Relaxed structures from a DFT study of β-Ga2O3 (C2/m) with Ta on 2.5% of the Ga sites (9.5×10²⁰ cm⁻³); periodic array of neutral dopants, site beside 6 O, at the undoped r2SCAN lattice

They can include metastable forms, forms that only their symmetry keeps from distorting, and reference structures, such as a clean host or a free molecule. Many lattices were held, and may come from another functional.

A doped cell (39 Ga, 60 O and 1 Ta atoms, net moment 1 μB), relaxed in r2SCAN on the undoped crystal's lattice:
100
Lattice="4.7396 7.5993 5.6432 -4.7396 7.5993 -5.6432 -2.7772 0 11.2817" pbc="T T T"
Ga -4.044 7.597 -3.981
O -3.572 7.598 -2.21
Ga -3.925 6.079 -1.062
Ga -3.92 9.127 -1.065
O -2.038 3.04 -0.356
O -2.035 6.079 -0.358
O -2.038 9.119 -0.356
O -2.045 12.159 -0.336
O -4.089 7.597 0.332
Ga -2.206 4.56 1.032
Ga -2.206 7.599 1.032
Ga -2.217 10.634 1.049
O -0.309 1.517 1.379
O -0.304 4.549 1.37
O -0.304 7.61 1.37
O -0.309 10.642 1.379
O -0.31 13.679 1.371
Ga 0.701 3.03 1.66
Ga 0.644 6.079 1.69
Ga -5.354 7.644 1.674
Ga 0.701 9.129 1.66
Ga 0.696 12.161 1.662
O -2.593 3.049 2.198
O -2.575 6.079 2.195
O -2.593 9.11 2.198
O -2.594 12.156 2.207
O 1.19 3.048 3.429
O 1.208 6.079 3.435
O -4.944 7.589 3.447
O 1.19 9.111 3.429
O 1.168 12.16 3.433
Ga -2.091 3.051 3.965
Ga -2.103 6.079 3.973
Ga -2.091 9.108 3.965
Ga -2.085 12.144 3.965
O -1.092 1.532 4.258
O -1.089 4.568 4.254
O -1.089 7.591 4.254
O -1.092 10.626 4.258
O -1.117 13.679 4.287
Ga 0.812 4.56 4.597
Ga -5.32 6.079 4.609
Ga 0.812 7.599 4.597
Ga -5.312 9.109 4.599
Ga 0.82 10.631 4.579
O -3.417 3.071 5.288
O -3.423 6.079 5.295
O 2.695 7.6 5.307
O -3.417 9.088 5.288
O -3.413 12.08 5.304
O 0.646 3.04 5.981
O 0.644 6.079 5.994
O -5.492 7.593 5.987
O 0.646 9.119 5.981
O 0.651 12.161 5.975
Ga -3.588 4.584 6.689
Ga 2.52 6.079 6.7
Ga -3.588 7.575 6.689
Ga 2.523 9.124 6.692
Ga -3.577 10.549 6.673
O -1.669 1.524 7.026
O -1.677 4.569 7.039
O -1.677 7.59 7.039
O -1.669 10.635 7.026
O -1.627 13.679 7.023
Ga -0.672 3.05 7.298
Ga -0.665 6.079 7.327
Ga -0.672 9.109 7.298
Ga -0.614 12.114 7.318
O -3.963 3.078 7.85
O -3.963 9.081 7.85
O -3.968 6.079 7.851
O 2.145 7.602 7.851
O -3.929 12.067 7.869
O -0.191 3.021 9.072
O -0.191 6.079 9.12
O -0.191 9.138 9.072
O -0.204 12.169 9.09
Ga -3.484 3.049 9.621
Ga -3.48 6.079 9.619
Ga 2.654 7.615 9.608
Ga -3.484 9.11 9.621
Ga -3.484 12.137 9.671
O -2.475 1.534 9.908
O -2.474 4.563 9.912
O -2.474 7.596 9.912
O -2.475 10.625 9.908
O -2.492 13.679 9.862
Ga -0.581 4.518 10.208
Ga -0.581 7.641 10.208
Ga -0.572 10.65 10.242
O 1.327 7.678 10.947
O -0.742 3.033 11.63
O -0.742 9.126 11.63
O -0.752 12.166 11.631
O -0.749 6.079 11.675
Ga 1.163 9.209 12.316
Ta 1.169 6.079 12.368
O 0.811 7.691 13.512
Ga 1.256 7.621 15.314
